Relaxed structures: CuAuF5

One point defect at a time was put into CuAuF5: F vacancy (next to 1 Au); Cu vacancy; Cu interstitial. The perfect cell has 28 atoms. Its lattice was held, and the atoms relaxed.

CuAuF5 (C2/c), spin-polarized, relaxed in r2SCAN+rVV10:
{"group": "C2/c", "cell": {"a": 6.72, "b": 7.93, "c": 6.859, "beta": 92.92}, "sites": [["Au", "4e", 0, 0.3787, 0.25], ["Cu", "4a", 0, 0, 0], ["F", "4e", 0, 0.1017, 0.75], ["F", "8f", 0.1272, 0.1922, 0.3936], ["F", "8f", 0.1525, 0.4501, 0.8935]]}

A neutral F vacancy (next to 1 Au) in CuAuF5 (C2/c), 28-atom cell, spin-polarized, relaxed in r2SCAN+rVV10:
27
Lattice="6.7195 0 0.0578 0 -7.9301 0 -2.9513 3.965 -6.8754" pbc="T T T"
Cu 3.575 3.92 -6.777
F -0.038 -1.569 -6.53
F -1.102 3.446 -6.235
F 2.755 -0.376 -6.098
F 2.652 2.425 -5.821
F 3.354 -3.172 -5.103
Au -0.196 -3.066 -5.127
F 0.393 0.794 -5.118
Au 3.664 0.963 -5.047
F 4.725 -0.416 -4.186
F 0.792 -1.654 -4.087
F 4.45 -5.498 -4.021
Cu 3.624 -3.878 -3.42
Cu 0.179 -0.049 -3.405
F -0.437 -3.707 -3.005
F 2.707 -2.332 -2.769
F -0.585 1.513 -2.651
F 2.417 0.459 -2.574
Au 0.273 -4.957 -1.686
F 3.794 -4.613 -1.749
Au 3.467 -0.899 -1.671
F -0.004 -0.827 -1.652
F 4.435 -2.35 -0.822
F 1.214 -3.561 -0.735
F 4.396 -7.549 -0.557
F 0.76 -6.331 -0.419
Cu 3.58 -3.876 -0.007

A neutral F vacancy (next to 1 Au) in CuAuF5 (C2/c), 28-atom cell, spin-polarized, relaxed in rVV10:
27
Lattice="6.9537 0 0.0679 0 -8.0062 0 -3.0637 4.0031 -6.9618" pbc="T T T"
Cu 3.676 3.958 -6.846
F -0.071 -1.61 -6.622
F 2.832 -0.409 -6.2
F -1.097 3.515 -6.214
F 2.768 2.424 -5.942
F 0.376 0.825 -5.19
F 3.402 -3.212 -5.138
Au -0.167 -3.046 -5.148
Au 3.788 0.936 -5.12
F 4.872 -0.461 -4.227
F 4.581 -5.58 -4.052
F 0.88 -1.62 -4.15
Cu 3.711 -3.942 -3.44
Cu 0.177 -0.023 -3.443
F -0.404 -3.749 -3.11
F 2.753 -2.378 -2.777
F -0.619 1.543 -2.692
F 2.463 0.492 -2.623
F 3.984 -4.679 -1.751
Au 0.315 -5.001 -1.701
Au 3.546 -0.885 -1.697
F 0 -0.845 -1.677
F 4.553 -2.346 -0.826
F 1.315 -3.594 -0.722
F 4.527 -7.586 -0.593
F 0.766 -6.425 -0.38
Cu 3.695 -3.916 -0.007

A neutral Cu vacancy in CuAuF5 (C2/c), 28-atom cell, spin-polarized, relaxed in r2SCAN+rVV10:
{"group": "P-1", "cell": {"a": 6.72, "b": 7.93, "c": 8.468, "alpha": 117.92, "beta": 110.82, "gamma": 90.0}, "sites": [["Au", "2i", 0.1024, 0.515, 0.7582], ["Au", "2i", 0.3704, 0.038, 0.262], ["Cu", "1b", 0, 0, 0.5], ["Cu", "2i", 0.2596, 0.2519, 0.9786], ["F", "2i", 0.0352, 0.7568, 0.9204], ["F", "2i", 0.0494, 0.371, 0.8809], ["F", "2i", 0.1276, 0.0239, 0.7527], ["F", "2i", 0.1535, 0.2568, 0.5992], ["F", "2i", 0.1708, 0.6408, 0.6361], ["F", "2i", 0.2878, 0.9442, 0.4091], ["F", "2i", 0.3062, 0.2864, 0.3897], ["F", "2i", 0.3968, 0.4742, 0.1812], ["F", "2i", 0.43, 0.1261, 0.0985], ["F", "2i", 0.4616, 0.7924, 0.1323]]}

A neutral Cu vacancy in CuAuF5 (C2/c), 28-atom cell, spin-polarized, relaxed in rVV10:
{"group": "P-1", "cell": {"a": 6.954, "b": 8.006, "c": 8.595, "alpha": 117.76, "beta": 111.37, "gamma": 90.0}, "sites": [["Au", "2i", 0.1287, 0.7719, 0.737], ["Au", "2i", 0.394, 0.7591, 0.2426], ["Cu", "1h", 0.5, 0.5, 0.5], ["Cu", "2i", 0.2384, 0.2715, 0.0175], ["F", "2i", 0.0431, 0.6569, 0.8691], ["F", "2i", 0.0681, 0.0241, 0.9], ["F", "2i", 0.1, 0.2884, 0.8109], ["F", "2i", 0.1877, 0.8919, 0.606], ["F", "2i", 0.2127, 0.5305, 0.5922], ["F", "2i", 0.3261, 0.0083, 0.3664], ["F", "2i", 0.3421, 0.6586, 0.4016], ["F", "2i", 0.37, 0.2719, 0.2477], ["F", "2i", 0.4467, 0.4917, 0.1167], ["F", "2i", 0.4637, 0.8408, 0.0824]]}
